Tetragonal MnSb2 from first principles

MnSb2 was modelled from MnSn2 (I4/mcm) by replacing Sn by Sb.

r2SCAN: meta-GGA DFT (our DFT code), gave the structure
HSE06: hybrid DFT (our DFT code), relaxed for itself
PBEsol: plane-wave DFT (our DFT code), relaxed for itself

Computing times, on virtual CPUs of a shared AMD EPYC server
Method | k-points | One run
r2SCAN (our DFT code) | 9×9×9 | 97 s on 1 CPU
PBEsol (our DFT code) | 9×9×9 | 57 s on 1 CPU
r2SCAN+SOC (VASP) | 9×9×9 | not given
r2SCAN (our DFT code, second run) | 9×9×9 | 66 s on 1 CPU
HSE06 (our DFT code) | 7×7×7 | 43 s on 12 CPUs
PBEsol+DMFT (w2dynamics) | 8×8×8 | not given
One run is the wall time to compute the 6-atom cell from scratch, at fixed geometry with those k-points, plus any analysis of its bands, orbitals and charges, which differs between methods. DMFT's k-points and times are for primitive cells, which can have fewer atoms, and one run covers its bands and all the iterations of its loop.

r2SCAN tends to overstate a metal's moments. The formation energy's elemental references include antiferromagnetic fcc Mn. HSE06 tends to make a metal's bands too wide and its moments too large, so a GGA is often nearer to measurement. Bulk MnSb2 was computed with parallel spins. At its relaxed geometry under PBEsol, the lower of two antiparallel starts ends about 15 meV per magnetic atom higher, and no other order was tried. That test may not hold for r2SCAN, which finds much larger moments.

data_MnSb2
_symmetry_space_group_name_H-M 'I4/mcm'
_symmetry_Int_Tables_number 140
_cell_length_a 6.731
_cell_length_b 6.731
_cell_length_c 5.83
_cell_angle_alpha 90
_cell_angle_beta 90
_cell_angle_gamma 90
loop_
_atom_site_label
_atom_site_fract_x
_atom_site_fract_y
_atom_site_fract_z
Mn1 0 0 0.25
Sb1 0.1547 0.3453 0

At 0 K, r2SCAN finds no imaginary vibration at the zone centre.

Formation energy (eV/atom): r2SCAN gives 0.015, HSE06 gives −0.010, PBEsol gives 0.052
Spin moment per atom (μB): r2SCAN gives 1.14, HSE06 gives 1.27, PBEsol gives 0.87
Volume per atom (Å³): r2SCAN gives 22.01, HSE06 gives 22.96, PBEsol gives 19.73
Bulk modulus (GPa): HSE06 gives 61, PBEsol gives 71

It has no band gap in r2SCAN, and the states at the Fermi level are mainly Sb p and Mn d. It has none in HSE06 either. The machine-learned potential PET-OMat-S disagrees on the bulk modulus, giving 26 GPa. Dynamical mean-field theory (PBEsol+DMFT in w2dynamics; U = 6 eV and J = 0.76 eV on Mn d; a static U of 2 eV on Sb p) describes the paramagnet at 600 K. Such results depend on U and J, and some true Mott insulators stay metals. The paramagnet is a bad metal, in which d electrons of Mn scatter too strongly to form quasiparticles, so it has no mass enhancement. It has unscreened d moments of up to 3.2 μB.